Relaxed structures: SiH

In SiH, one Si atom in 18 was replaced by Al or Sb. All runs used one cell of 36 atoms, in which the atoms and the lattice relaxed.

SiH (P-3m1), relaxed in r2SCAN+D3(BJ) (VASP):
{"group": "P-3m1", "cell": {"a": 3.862, "c": 4.933}, "sites": [["H", "2d", "1/3", "2/3", 0.6262], ["Si", "2d", "1/3", "2/3", 0.9277]]}

SiH (P-3m1), relaxed in LDA (GPAW):
{"group": "P-3m1", "cell": {"a": 3.853, "c": 4.658}, "sites": [["H", "2d", "1/3", "2/3", 0.6011], ["Si", "2d", "1/3", "2/3", 0.9244]]}

Al substituting for Si in SiH (P-3m1), 1 in 18, relaxed in r2SCAN+D3(BJ) (VASP):
{"group": "R3m", "cell": {"a": 11.58, "c": 15.022}, "sites": [["Al", "3a", 0, 0, 0.4024], ["H", "3a", 0, 0, 0.2968], ["H", "3a", 0, 0, 0.6535], ["H", "3a", 0, 0, 0.9968], ["H", "9b", 0.0974, 0.5487, 0.904], ["H", "9b", 0.1061, 0.553, 0.2344], ["H", "9b", 0.1097, 0.2194, 0.9014], ["H", "18c", 0.0031, 0.3348, 0.6549], ["Si", "3a", 0, 0, 0.0961], ["Si", "3a", 0, 0, 0.7525], ["Si", "9b", 0.1082, 0.5541, 0.8054], ["Si", "9b", 0.109, 0.5545, 0.1354], ["Si", "9b", 0.1108, 0.2216, 0.8024], ["Si", "18c", 0.0001, 0.3338, 0.4206]]}

Al substituting for Si in SiH (P-3m1), 1 in 18, relaxed in rev-vdW-DF2 (VASP):
{"group": "R3m", "cell": {"a": 11.649, "c": 15.007}, "sites": [["Al", "3a", 0, 0, 0.4017], ["H", "3a", 0, 0, 0.2952], ["H", "3a", 0, 0, 0.6532], ["H", "3a", 0, 0, 0.9951], ["H", "9b", 0.0976, 0.5488, 0.9047], ["H", "9b", 0.1063, 0.5532, 0.2356], ["H", "9b", 0.1101, 0.2203, 0.9031], ["H", "18c", 0.003, 0.3339, 0.6538], ["Si", "3a", 0, 0, 0.0955], ["Si", "3a", 0, 0, 0.7533], ["Si", "9b", 0.1082, 0.5541, 0.8051], ["Si", "9b", 0.1095, 0.5547, 0.1354], ["Si", "9b", 0.1109, 0.2218, 0.803], ["Si", "18c", 0.0002, 0.3329, 0.7538]]}

Al substituting for Si in SiH (P-3m1), 1 in 18, relaxed in LDA (GPAW):
{"group": "R3m", "cell": {"a": 11.54, "c": 14.188}, "sites": [["Al", "3a", 0, 0, 0.3963], ["H", "3a", 0, 0, 0.2834], ["H", "3a", 0, 0, 0.6456], ["H", "3a", 0, 0, 0.9921], ["H", "9b", 0.0937, 0.5468, 0.9134], ["H", "9b", 0.1093, 0.2185, 0.9105], ["H", "9b", 0.1106, 0.5553, 0.2407], ["H", "18c", 0.0059, 0.3354, 0.6468], ["Si", "3a", 0, 0, 0.0987], ["Si", "3a", 0, 0, 0.7517], ["Si", "9b", 0.1074, 0.5537, 0.8079], ["Si", "9b", 0.1103, 0.5552, 0.1345], ["Si", "9b", 0.1107, 0.2214, 0.8045], ["Si", "18c", 0.0001, 0.3341, 0.4195]]}

Sb substituting for Si in SiH (P-3m1), 1 in 18, spin-polarized, relaxed in r2SCAN+D3(BJ) (VASP):
{"group": "R3m", "cell": {"a": 11.747, "c": 14.827}, "sites": [["H", "3a", 0, 0, 0.0147], ["H", "3a", 0, 0, 0.3152], ["H", "3a", 0, 0, 0.6448], ["H", "9b", 0.0605, 0.5302, 0.9128], ["H", "9b", 0.1068, 0.2137, 0.8958], ["H", "9b", 0.108, 0.554, 0.2277], ["H", "18c", 0.0055, 0.3218, 0.985], ["Sb", "3a", 0, 0, 0.1303], ["Si", "3a", 0, 0, 0.4161], ["Si", "3a", 0, 0, 0.7451], ["Si", "9b", 0.0794, 0.5397, 0.8135], ["Si", "9b", 0.1103, 0.2206, 0.7954], ["Si", "9b", 0.1103, 0.5552, 0.1271], ["Si", "18c", 0.0001, 0.334, 0.0845]]}

Sb substituting for Si in SiH (P-3m1), 1 in 18, spin-polarized, relaxed in rev-vdW-DF2 (VASP):
{"group": "R3m", "cell": {"a": 11.826, "c": 14.793}, "sites": [["H", "3a", 0, 0, 0.014], ["H", "3a", 0, 0, 0.3138], ["H", "3a", 0, 0, 0.6427], ["H", "9b", 0.0587, 0.5294, 0.9146], ["H", "9b", 0.1063, 0.2126, 0.897], ["H", "9b", 0.1078, 0.5539, 0.2285], ["H", "18c", 0.0052, 0.3205, 0.9837], ["Sb", "3a", 0, 0, 0.1315], ["Si", "3a", 0, 0, 0.4159], ["Si", "3a", 0, 0, 0.7443], ["Si", "9b", 0.0787, 0.5394, 0.8144], ["Si", "9b", 0.1102, 0.2203, 0.7954], ["Si", "9b", 0.1102, 0.5551, 0.1267], ["Si", "18c", 0.0005, 0.3334, 0.4176]]}

Sb substituting for Si in SiH (P-3m1), 1 in 18, spin-polarized, relaxed in LDA (GPAW) (doubtful: it relaxed to a cell whose proportions differ from the given one's by over 8%):
{"group": "R3m", "cell": {"a": 11.76, "c": 13.508}, "sites": [["H", "3a", 0, 0, 0.0292], ["H", "3a", 0, 0, 0.3603], ["H", "3a", 0, 0, 0.6881], ["H", "9b", 0.2124, 0.4248, 0.0797], ["H", "9b", 0.2193, 0.1097, 0.7553], ["H", "9b", 0.2214, 0.4427, 0.7548], ["H", "18c", 0.007, 0.3373, 0.3599], ["Sb", "3a", 0, 0, 0.5617], ["Si", "3a", 0, 0, 0.2481], ["Si", "3a", 0, 0, 0.9177], ["Si", "9b", 0.2099, 0.4198, 0.191], ["Si", "9b", 0.2211, 0.1106, 0.8669], ["Si", "9b", 0.2222, 0.1111, 0.1999], ["Si", "18c", 0.0008, 0.3365, 0.5821]]}
